Relaxed structures: CsSi

One point defect at a time was put into CsSi: Cs vacancy; B interstitial; N interstitial. The perfect cell has 36 atoms. Its lattice was held, and the atoms relaxed.

A neutral Cs vacancy in CsSi (Cmcm), 36-atom cell, relaxed in PBEsol (VASP):
{"group": "Amm2", "cell": {"a": 11.687, "b": 16.752, "c": 13.367}, "sites": [["Cs", "2a", 0, 0, 0.6805], ["Cs", "4c", 0.1891, 0, 0.9786], ["Cs", "4c", 0.334, 0, 0.6928], ["Cs", "4d", 0, 0.1638, 0.179], ["Cs", "4e", 0.5, 0.1648, 0.4907], ["Cs", "8f", 0.1627, 0.1653, 0.4866], ["Cs", "8f", 0.3363, 0.1593, 0.1759], ["Si", "2a", 0, 0, 0.3838], ["Si", "2b", 0.5, 0, 0.2983], ["Si", "4c", 0.1647, 0, 0.285], ["Si", "4c", 0.3286, 0, 0.3846], ["Si", "4d", 0, 0.1656, 0.8834], ["Si", "4e", 0.5, 0.1667, 0.7921], ["Si", "8f", 0.1625, 0.1696, 0.7814], ["Si", "8f", 0.3287, 0.1783, 0.8759]]}

A neutral B interstitial in CsSi (Cmcm), 36-atom cell, relaxed in PBEsol (VASP):
37
Lattice="8.3761 -6.6835 0 -8.3761 -6.6835 0 0 0 -11.6865" pbc="T T T"
Cs -5.584 -8.701 -10.778
Si 0.032 -12.661 -10.652
Cs 0.017 -8.637 -10.737
Cs 5.568 -8.637 -10.737
Si -2.824 -5.977 -10.652
Si 2.792 -5.939 -10.613
Si -2.821 -7.366 -8.774
Si 2.792 -7.409 -8.813
Si 0.029 -0.682 -8.774
Cs 0.016 -4.701 -8.689
Cs 5.568 -4.701 -8.689
Cs -5.584 -4.646 -8.659
Cs -0.12 -8.89 -6.918
Cs -2.672 -2.207 -6.918
Si -0.029 -12.791 -6.812
Cs -5.584 -8.761 -6.805
Si 2.792 -6.177 -6.85
Si -2.763 -6.108 -6.812
Si 2.792 -7.903 -5.278
Si -2.733 -7.33 -4.837
Cs -5.584 -4.826 -4.841
Cs 0.085 -4.725 -4.82
Cs 5.499 -4.725 -4.82
Si -0.059 -0.646 -4.837
B 2.792 -6.653 -3.846
Si -0.058 -12.683 -2.907
Cs 0.078 -8.609 -2.92
Cs 5.506 -8.609 -2.92
Cs -5.584 -8.492 -2.909
Si -2.734 -6 -2.907
Si 2.792 -5.394 -2.427
Si -2.762 -7.224 -0.934
Si 2.792 -7.159 -0.899
Cs -5.584 -4.571 -0.939
Si -0.03 -0.541 -0.934
Cs -2.661 -11.126 -0.813
Cs -0.131 -4.443 -0.813

A neutral N interstitial in CsSi (Cmcm), 36-atom cell, relaxed in PBEsol (VASP):
{"group": "Amm2", "cell": {"a": 11.687, "b": 16.752, "c": 13.367}, "sites": [["Cs", "2a", 0, 0, 0.9612], ["Cs", "2b", 0.5, 0, 0.678], ["Cs", "4c", 0.1671, 0, 0.682], ["Cs", "4c", 0.328, 0, 0.979], ["Cs", "4d", 0, 0.1699, 0.4894], ["Cs", "4e", 0.5, 0.1625, 0.1825], ["Cs", "8f", 0.1628, 0.1507, 0.1734], ["Cs", "8f", 0.3352, 0.17, 0.4881], ["N", "2a", 0, 0, 0.1721], ["Si", "2a", 0, 0, 0.2966], ["Si", "2b", 0.5, 0, 0.3907], ["Si", "4c", 0.1695, 0, 0.3975], ["Si", "4c", 0.3322, 0, 0.2965], ["Si", "4d", 0, 0.1752, 0.7806], ["Si", "4e", 0.5, 0.1652, 0.8827], ["Si", "8f", 0.1702, 0.1726, 0.8692], ["Si", "8f", 0.3391, 0.1695, 0.7782]]}
